Crystal record: Mg2Hg2SeTe3 (P-4m2)

Mg2Hg2SeTe3 was derived from Cd2Zn2SeTe3 (P-4m2; itself made from ZnTe by substitution) by replacing Cd by Mg, then replacing Zn by Hg.

Our DFT code relaxed the cell in HSE06, with our DFT code's soft PAW datasets, plane waves to 420 eV, Gaussian smearing of 0.02 eV, and energies, forces and stresses corrected to twice the k-points along each axis by r2SCAN's change. A copy was also relaxed with r2SCAN (our DFT code) and the machine-learned potential PET-OMat-S.

Computing times, on virtual CPUs of a shared AMD EPYC server
Method | k-points | One run
HSE06 (our DFT code) | 5×5×2 | 88 s on 2 CPUs
r2SCAN (our DFT code) | 6×6×2 | 73 s on 1 CPU
r2SCAN+rVV10 (our DFT code) | 6×6×2 | 45 s on 1 CPU
r2SCANh (VASP) | 3×3×1 | not given
PET-OMat-S | n/a | under 1 s on 1 CPU
One run is the wall time to compute the 8-atom cell from scratch, at fixed geometry with those k-points, plus any analysis of its bands, orbitals and charges, which differs between methods. Semilocal runs correct the energies, forces and stresses of HSE06 (our DFT code) for a coarse k-mesh, and a single run's time leaves them out.

Spin-orbit coupling is left out of the properties listed below, though the crystal holds Hg and Te. The HSE06 k-mesh is coarse, which can put its gap about 0.05 eV off.

Property | Method and value
Band gap (eV) | HSE06 gives 1.25, r2SCAN gives 0.88
Formation energy (eV/atom) | HSE06 gives −0.658, r2SCAN gives −0.628, PET-OMat-S gives −0.519
Volume per atom (Å³) | HSE06 gives 33.03, r2SCAN gives 33.10, PET-OMat-S gives 34.11
Bulk modulus (GPa) | PET-OMat-S gives 35

In HSE06 the gap is direct. Local-orbital LDA in the program CP2K disagrees on the band gap, giving 0.45 eV. AM05 in the program Quantum ESPRESSO disagrees on the band gap, giving 0.49 eV.

At 0 K, HSE06 finds no imaginary vibration at the zone centre.

data_Mg2Hg2SeTe3
_symmetry_space_group_name_H-M 'P-4m2'
_symmetry_Int_Tables_number 115
_cell_length_a 4.549
_cell_length_b 4.549
_cell_length_c 12.772
_cell_angle_alpha 90
_cell_angle_beta 90
_cell_angle_gamma 90
loop_
_atom_site_label
_atom_site_fract_x
_atom_site_fract_y
_atom_site_fract_z
Hg1 0.5 0 0.3845
Se1 0 0 0.5
Mg1 0 0.5 0.1274
Te1 0.5 0.5 0.2535
Te2 0 0 0